Relaxed structures: Sr2BiNbO6

In Sr2BiNbO6, every Bi atom was replaced by Sc, Ti or Sb. Each began in the structure of Sr2BiNbO6, and the atoms and the lattice relaxed within its symmetry.

Sr2BiNbO6 (Pmm2), unstable to distortion according to a learned potential, relaxed in PBE (VASP):
{"group": "Pmm2", "cell": {"a": 4.021, "b": 7.937, "c": 5.477}, "sites": [["Bi", "1b", 0, 0.5, 0.8474], ["Nb", "1a", 0, 0, 0.8706], ["O", "1a", 0, 0, 0.5339], ["O", "1b", 0, 0.5, 0.4444], ["O", "1c", 0.5, 0, 0.9346], ["O", "1d", 0.5, 0.5, 0.0209], ["O", "2g", 0, 0.2178, 0.0212], ["Sr", "2h", 0.5, 0.2635, 0.2929]]}

Sr2ScNbO6 (Pmm2), unstable to distortion according to a learned potential, relaxed in PBE (VASP):
{"group": "Pmm2", "cell": {"a": 4.066, "b": 8.166, "c": 4.135}, "sites": [["Nb", "1a", 0, 0, 0.9023], ["O", "1a", 0, 0, 0.447], ["O", "1b", 0, 0.5, 0.4273], ["O", "1c", 0.5, 0, 0.9476], ["O", "1d", 0.5, 0.5, 0.9277], ["O", "2g", 0, 0.2363, 0.9561], ["Sc", "1b", 0, 0.5, 0.9209], ["Sr", "2h", 0.5, 0.2781, 0.3975]]}

Sr2SbNbO6 (Pmm2), unstable to distortion according to a learned potential, relaxed in PBE (VASP):
{"group": "Pmm2", "cell": {"a": 4.038, "b": 8.026, "c": 5.208}, "sites": [["Nb", "1a", 0, 0, 0.8764], ["O", "1a", 0, 0, 0.5237], ["O", "1b", 0, 0.5, 0.4561], ["O", "1c", 0.5, 0, 0.9515], ["O", "1d", 0.5, 0.5, 0.9976], ["O", "2g", 0, 0.2208, 0.0166], ["Sb", "1b", 0, 0.5, 0.8521], ["Sr", "2h", 0.5, 0.2638, 0.2947]]}
